FeNiZnSn (P4mm)

The starting structure is that of NiAl (Pm-3m), with Al replaced by equal parts of Zn and Sn and half of the Ni replaced by Fe in one ordered arrangement.

PBE: plane-wave DFT (VASP), gave the structure
MACE-MPA-0: machine-learned potential, relaxed for itself

Computing times, on virtual CPUs of a shared server
Method | k-points | One run
PBE (VASP) | 11×11×6 | 2.2 min on 1 CPU
MACE-MPA-0 | n/a | under 1 s on 1 CPU
One run is the wall time to compute the 4-atom cell from scratch, at fixed geometry with those k-points, plus any analysis of its bands, orbitals and charges, which differs between methods.

The density of states is a broadened average over interpolated bands, and can be 20% or more from the value at the Fermi level itself. The Fermi velocity is from interpolated bands, which at times puts it 10 to 20% too low. Bulk FeNiZnSn was computed with parallel spins. At its relaxed geometry under PBE, the lower of two antiparallel starts ends about 20 meV per magnetic atom higher, and no other order was tried.

The crystal is tetragonal (P4mm). Its primitive cell in JSON:
{"lattice_angstrom": [[3.0172, 0.0, 0.0], [0.0, 3.0172, 0.0], [0.0, 0.0, 6.3807]], "species": ["Fe", "Ni", "Zn", "Sn"], "fractional": [[0.0, 0.0, 0.9746], [0.0, 0.0, 0.523], [0.5, 0.5, 0.7401], [0.5, 0.5, 0.2623]]}

At 0 K, PBE finds no imaginary vibration at the zone centre, though MACE-MPA-0 finds it unstable, with imaginary vibration in a supercell of 16 atoms (down to 52i cm⁻¹). In PBE it is unstable against its elements.

Property | Method and value
Formation energy (eV/atom) | PBE gives 0.077, MACE-MPA-0 gives 0.067
Spin moment per atom (μB) | PBE gives 0.61
Volume per atom (Å³) | PBE gives 14.52, MACE-MPA-0 gives 14.29
Bulk modulus (GPa) | MACE-MPA-0 gives 104
Density of states at E_F (states/eV per atom) | PBE gives 0.78
Highest phonon at Γ (cm⁻¹) | PBE gives 208, MACE-MPA-0 gives 177
Mean Fermi velocity (10⁵ m/s) | PBE gives 2.9

It has no band gap in PBE, and the states at the Fermi level are mainly Fe d and Ni d.